Computed properties of VTiC2 (P4/mmm)

VTiC2 was built from TaNbC2 (P4/mmm; itself made from TaC by substitution) by replacing Ta by Zr, then replacing Zr by V, then replacing Nb by Ti.

Method
GPAW relaxed the cell in PBE, with GPAW's PBE PAW data sets, plane waves to 550 eV, Gaussian smearing of 0.1 eV. A copy was also relaxed with the machine-learned potential PET-MAD-S 1.6, r2SCAN (VASP) and LDA (VASP).

Computing times, on virtual CPUs of a shared server
Method | k-points | One run
PBE (GPAW) | 12×12×8 | 77 s on 2 CPUs
LDA (VASP) | 12×12×8 | not given
r2SCAN (VASP) | 12×12×8 | not given
PET-MAD-S 1.6 | n/a | under 1 s on 1 CPU
One run is the wall time to compute the 4-atom cell from scratch, at fixed geometry with those k-points, plus any analysis of its bands, orbitals and charges, which differs between methods.

The density of states is a broadened average over interpolated bands, and can be 20% or more from the value at the Fermi level itself. The formation energy's elemental references include diamond-cubic C.

Structure
The crystal is tetragonal (P4/mmm). Its primitive cell in POSCAR format:
VTiC2
1.0
3.0103 0 0
0 3.0103 0
0 0 4.2324
C Ti V
2 1 1
Direct
0 0 0.5
0.5 0.5 0
0 0 0
0.5 0.5 0.5

Properties
Property | PBE | PET-MAD-S 1.6 | r2SCAN | LDA
Formation energy (eV/atom) | −0.662 | −0.802 | −0.787 | −0.723
Volume per atom (Å³) | 9.59 | 9.59 | 9.52 | 9.10
Bulk modulus (GPa) | 277 | 222 | n/a | n/a
Density of states at E_F (states/eV per atom) | 0.43 | n/a | 0.42 | 0.41
Shear modulus (GPa) | 201 | 168 | n/a | n/a
Debye temperature from elasticity (K) | 951 | 870 | n/a | n/a
Highest phonon at Γ (cm⁻¹) | 669 | 655 | n/a | 708

It has no band gap in PBE, and the states at the Fermi level are mainly V d and Ti d.

Experiment
The measured Young's modulus is 469 GPa (Deillon et al., 2021; on samples of about this composition whose sites are disordered), while PBE gives 485 GPa.

Stability
At 0 K, PBE finds no imaginary vibration at the zone centre.